Crystal record: Bi2AlGaO6 (R3)

Bi2AlGaO6 was derived from BiGaO3 (R3c; itself made from Ga2O3 by substitution) by replacing 50% of the Ga by Al in an ordered pattern.

Our DFT code relaxed the cell in PBE, with our DFT code's soft PAW datasets, plane waves to 420 eV, Gaussian smearing of 0.02 eV. That geometry also served for the hybrid HSE06 (VASP). A copy was also relaxed with the machine-learned potential SevenNet-l3i5+D3(BJ).

Computing times, on virtual CPUs of a shared Intel Xeon (Granite Rapids) server
Method | k-points | One run
PBE (our DFT code) | 6×6×6 | 78 s on 1 CPU
r2SCAN+rVV10 (our DFT code) | 6×6×6 | 62 s on 1 CPU
HSE06 (VASP) | 3×3×3 | not given
SevenNet-l3i5+D3(BJ) | n/a | under 1 s on 1 CPU
One run is the wall time to compute the 10-atom cell from scratch, at fixed geometry with those k-points, plus any analysis of its bands, orbitals and charges, which differs between methods.

The HSE06 k-mesh misses a band edge, which was reached by a step of 0.66 eV along the PBE bands. Spin-orbit coupling is left out of the properties listed below, though the crystal holds Bi.

The crystal is trigonal (R3). Its primitive cell in POSCAR format:
Bi2AlGaO6
1.0
2.7554 1.5908 4.5745
-2.7554 1.5908 4.5745
0 -3.1817 4.5745
O Al Ga Bi
6 1 1 2
Direct
0.0444 0.5695 0.1566
0.1566 0.0444 0.5695
0.5695 0.1566 0.0444
0.0802 0.5354 0.6459
0.5354 0.6459 0.0802
0.6459 0.0802 0.5354
0.3525 0.3525 0.3525
0.8554 0.8554 0.8554
0.1294 0.1294 0.1294
0.6309 0.6309 0.6309

At 0 K, PBE finds no imaginary vibration at the zone centre. Its PBE energy of mixing from BiGaO3 and BiAlO3 in the R3c structure is +6 meV/atom.

Band gap (eV): PBE gives 3.01, HSE06 gives 4.21
Formation energy (eV/atom): PBE gives −1.747, SevenNet-l3i5+D3(BJ) gives −1.896
Volume per atom (Å³): PBE gives 12.03, SevenNet-l3i5+D3(BJ) gives 11.54
Bulk modulus (GPa): PBE gives 110, SevenNet-l3i5+D3(BJ) gives 132

In PBE the gap is indirect; the valence edge is mainly O p; the conduction edge is mainly Bi p.